Relaxed structures: RbGaSbH

Films of RbGaSbH with (11-20) faces were cut to different thicknesses. Each has the bulk's composition, and bare surfaces. Indices refer to the conventional cell of the ordered crystal (P3m1). The in-plane lattice was held at the bulk's, and all atoms relaxed.

The (11-20) surface of RbGaSbH (P3m1), 4.4 Å film, relaxed in HSE06:
8
Lattice="6.3852 0 0 0 7.6089 0 0 0 15.1828" pbc="T T F"
H 4.4 5.842 5.431
Rb 0.297 3.775 6.059
Sb 3.421 1.539 6.284
Ga 3.787 6.599 6.707
Ga 3.787 2.795 8.476
Sb 3.421 5.343 8.898
Rb 0.297 7.579 9.124
H 4.4 2.037 9.752

The (11-20) surface of RbGaSbH (P3m1), 4.4 Å film, relaxed in PBEsol:
8
Lattice="6.2099 0 0 0 7.5614 0 0 0 15.1828" pbc="T T F"
H 4.357 5.783 5.452
Rb 0.295 3.849 6.202
Sb 3.255 1.492 6.304
Ga 3.672 6.52 6.707
Ga 3.672 2.739 8.476
Sb 3.255 5.273 8.879
Rb 0.295 0.068 8.98
H 4.357 2.002 9.731

The (11-20) surface of RbGaSbH (P3m1), 4.4 Å film, relaxed in r2SCAN:
8
Lattice="6.3034 0 0 0 7.6132 0 0 0 15.1828" pbc="T T F"
H 4.303 5.816 5.429
Rb 0.327 3.871 6.128
Sb 3.393 1.503 6.282
Ga 3.729 6.574 6.714
Ga 3.729 2.767 8.469
Sb 3.393 5.31 8.901
Rb 0.327 0.064 9.055
H 4.303 2.009 9.754

The (11-20) surface of RbGaSbH (P3m1), 6.5 Å film, relaxed in HSE06:
12
Lattice="6.3852 0 0 0 7.6089 0 0 0 17.3656" pbc="T T F"
H 4.276 5.657 5.595
Rb 0.089 3.628 6.04
Sb 3.471 1.47 6.287
Ga 3.637 6.587 6.737
Rb 0.586 0.451 8.683
Ga 3.901 2.54 8.683
H 5.52 2.925 8.683
Sb 2.761 5.054 8.683
Ga 3.637 6.587 10.628
Sb 3.471 1.47 11.079
Rb 0.089 3.628 11.325
H 4.276 5.657 11.771

The (11-20) surface of RbGaSbH (P3m1), 6.5 Å film, relaxed in PBEsol:
12
Lattice="6.2099 0 0 0 7.5614 0 0 0 17.3656" pbc="T T F"
H 4.145 5.594 5.601
Rb 0.105 3.659 6.107
Sb 3.402 1.453 6.293
Ga 3.528 6.533 6.753
Rb 0.552 0.447 8.683
Ga 3.785 2.519 8.683
H 5.402 2.925 8.683
Sb 2.638 5.002 8.683
Ga 3.528 6.533 10.612
Sb 3.402 1.453 11.073
Rb 0.105 3.659 11.258
H 4.145 5.594 11.765

The (11-20) surface of RbGaSbH (P3m1), 6.5 Å film, relaxed in r2SCAN:
12
Lattice="6.3034 0 0 0 7.6132 0 0 0 17.3656" pbc="T T F"
H 4.085 5.64 5.516
Rb 0.133 3.706 6.07
Sb 3.488 1.449 6.286
Ga 3.576 6.573 6.707
Rb 0.552 0.434 8.683
Ga 3.883 2.529 8.683
H 5.49 2.928 8.683
Sb 2.77 5.054 8.683
Ga 3.576 6.573 10.658
Sb 3.488 1.449 11.079
Rb 0.133 3.706 11.295
H 4.085 5.64 11.849

The (11-20) surface of RbGaSbH (P3m1), 8.7 Å film, relaxed in HSE06:
16
Lattice="6.3852 0 0 0 7.6089 0 0 0 19.5483" pbc="T T F"
H 3.076 5.684 5.366
Rb 0.555 3.544 6.079
Sb 3.612 1.464 6.224
Ga 3.402 6.583 6.646
Rb 0.251 0.11 8.533
Ga 4.074 2.611 8.573
H 5.711 2.759 8.717
Sb 3.129 5.145 8.797
Sb 3.129 1.341 10.752
H 5.711 6.564 10.831
Rb 0.251 3.915 11.015
Ga 4.074 6.415 10.975
Ga 3.402 2.779 12.902
Sb 3.612 5.268 13.324
Rb 0.555 7.348 13.469
H 3.076 1.879 14.183

The (11-20) surface of RbGaSbH (P3m1), 8.7 Å film, relaxed in PBEsol:
16
Lattice="6.2099 0 0 0 7.5614 0 0 0 19.5483" pbc="T T F"
H 2.958 5.625 5.396
Sb 3.498 1.452 6.228
Rb 0.526 3.595 6.177
Ga 3.306 6.533 6.668
Rb 0.228 0.096 8.528
Ga 3.98 2.585 8.566
H 5.619 2.736 8.711
Sb 3.043 5.103 8.816
Sb 3.043 1.323 10.733
H 5.619 6.516 10.837
Rb 0.228 3.877 11.021
Ga 3.98 6.366 10.982
Ga 3.306 2.753 12.88
Sb 3.498 5.232 13.32
Rb 0.526 7.375 13.371
H 2.958 1.844 14.152

The (11-20) surface of RbGaSbH (P3m1), 8.7 Å film, relaxed in r2SCAN:
16
Lattice="6.3034 0 0 0 7.6132 0 0 0 19.5483" pbc="T T F"
H 3.057 5.681 5.367
Rb 0.49 3.632 6.117
Sb 3.526 1.453 6.231
Ga 3.374 6.578 6.642
Rb 0.255 0.1 8.527
Ga 4.03 2.595 8.572
H 5.659 2.74 8.701
Sb 3.113 5.137 8.786
Sb 3.113 1.331 10.763
H 5.659 6.546 10.847
Rb 0.255 3.907 11.022
Ga 4.03 6.401 10.976
Ga 3.374 2.771 12.907
Sb 3.526 5.26 13.317
Rb 0.49 7.438 13.432
H 3.057 1.874 14.181

The (11-20) surface of RbGaSbH (P3m1), 10.9 Å film, relaxed in HSE06:
20
Lattice="6.3852 0 0 0 7.6089 0 0 0 21.7311" pbc="T T F"
H 3.213 5.664 5.281
Rb 0.307 3.505 6.045
Sb 3.44 1.464 6.255
Ga 3.399 6.563 6.585
Rb 0.262 0.087 8.547
Ga 3.995 2.536 8.619
H 5.638 2.671 8.678
Sb 3.121 5.116 8.717
Sb 3.038 1.407 10.866
Rb 0.215 3.931 10.866
Ga 3.941 6.503 10.866
H 5.582 6.502 10.866
Sb 3.121 5.116 13.014
Ga 3.995 2.536 13.112
H 5.638 2.671 13.053
Rb 0.262 0.087 13.184
Ga 3.399 6.563 15.147
Sb 3.44 1.464 15.476
Rb 0.307 3.505 15.686
H 3.213 5.664 16.45

The (11-20) surface of RbGaSbH (P3m1), 10.9 Å film, relaxed in PBEsol:
20
Lattice="6.2099 0 0 0 7.5614 0 0 0 21.7311" pbc="T T F"
H 3.079 5.604 5.31
Rb 0.304 3.571 6.152
Sb 3.337 1.451 6.269
Ga 3.299 6.511 6.607
Rb 0.239 0.078 8.551
Ga 3.896 2.506 8.625
H 5.541 2.648 8.679
Sb 3.03 5.069 8.735
Sb 2.938 1.399 10.866
Rb 0.174 3.899 10.866
Ga 3.845 6.46 10.866
H 5.487 6.461 10.866
Sb 3.03 5.069 12.996
Ga 3.896 2.506 13.106
H 5.541 2.648 13.052
Rb 0.239 0.078 13.18
Ga 3.299 6.511 15.124
Sb 3.337 1.451 15.463
Rb 0.304 3.571 15.579
H 3.079 5.604 16.421

The (11-20) surface of RbGaSbH (P3m1), 10.9 Å film, relaxed in r2SCAN:
20
Lattice="6.3034 0 0 0 7.6132 0 0 0 21.7311" pbc="T T F"
H 3.148 5.66 5.295
Rb 0.29 3.607 6.088
Sb 3.381 1.448 6.257
Ga 3.357 6.558 6.588
Rb 0.251 0.08 8.536
Ga 3.951 2.523 8.614
H 5.584 2.66 8.663
Sb 3.096 5.108 8.715
Sb 3.003 1.395 10.866
Rb 0.199 3.919 10.866
Ga 3.906 6.496 10.866
H 5.536 6.497 10.866
Sb 3.096 5.108 13.016
Ga 3.951 2.523 13.117
H 5.584 2.66 13.068
Rb 0.251 0.08 13.195
Ga 3.357 6.558 15.143
Sb 3.381 1.448 15.474
Rb 0.29 3.607 15.644
H 3.148 5.66 16.436
